GdNi4As2 (P42/mnm)

The starting structure is a calculated one from the Open Quantum Materials Database.

How was it computed?
PBEsol: plane-wave DFT (our DFT code), gave the structure
HSE06: hybrid DFT (our DFT code), at the PBEsol geometry
SevenNet-l3i5: machine-learned potential, relaxed for itself

Computing times, on virtual CPUs of a shared AMD EPYC server
Method | k-points | One run
PBEsol (our DFT code) | 5×5×9 | 2 min on 1 CPU
MS1 (VASP) | 5×5×9 | not given
HSE06 (our DFT code) | 5×5×9 | 95 s on 16 CPUs
SevenNet-l3i5 | n/a | 1 s on 1 CPU
PBEsol+DMFT (w2dynamics) | 10×6×6 | not given
One run is the wall time to compute the 14-atom cell from scratch, at fixed geometry with those k-points, plus any analysis of its bands, orbitals and charges, which differs between methods. DMFT's k-points and times are for primitive cells, which can have fewer atoms, and one run covers its bands and all the iterations of its loop.

PBEsol: Without U the 4f levels lie too near the Fermi level. HSE06: An open 4f shell can settle in one of several states, which need not be the lowest. HSE06 tends to make a metal's bands too wide and its moments too large, so a GGA is often nearer to measurement. The density of states is a broadened average over interpolated bands, and can be 20% or more from the value at the Fermi level itself. Bulk GdNi4As2 was computed with parallel spins. At its relaxed geometry under PBEsol, the lower of two antiparallel starts ends within 15 meV per magnetic atom, so the true order is left open.

Where are the atoms?
The crystal is tetragonal (P42/mnm). Its primitive cell in extended XYZ format, in Å:
14
Lattice="7.1781 0 0 0 7.1781 0 0 0 3.7266" pbc="T T T"
Ni 1.095 4.225 0
Ni 6.083 2.953 0
Ni 6.542 4.684 1.863
Ni 0.636 2.494 1.863
Ni 4.684 6.542 1.863
Ni 2.494 0.636 1.863
Ni 2.953 6.083 0
Ni 4.225 1.095 0
As 2.024 2.024 0
As 5.154 5.154 0
As 1.565 5.613 1.863
As 5.613 1.565 1.863
Gd 0 0 0
Gd 3.589 3.589 1.863

What is known of its stability?
At 0 K, PBEsol finds no imaginary vibration at the zone centre.

What does the calculation predict?
Property | PBEsol | HSE06 | SevenNet-l3i5
Formation energy (eV/atom) | −0.674 | n/a | −0.648
Spin moment per atom (μB) | 1.01 | 1.25 | n/a
Volume per atom (Å³) | 13.72 | n/a | 14.26
Bulk modulus (GPa) | 164 | n/a | 145
Density of states within 0.4 eV of E_F (states/eV per atom) | 0.78 | 0.45 | n/a

It has no band gap in PBEsol, and the states at the Fermi level are mainly Ni d. It has none in HSE06 either. Dynamical mean-field theory (PBEsol+DMFT in w2dynamics; U = 8.5 eV and J = 0.93 eV on Ni d; a static U of 2 eV on As p; no 4f states) describes the paramagnet at 600 K. Such results depend on U and J, and some true Mott insulators stay metals. The paramagnet is a Fermi liquid. It has a mass enhancement of 1.4 and no large unscreened d moment.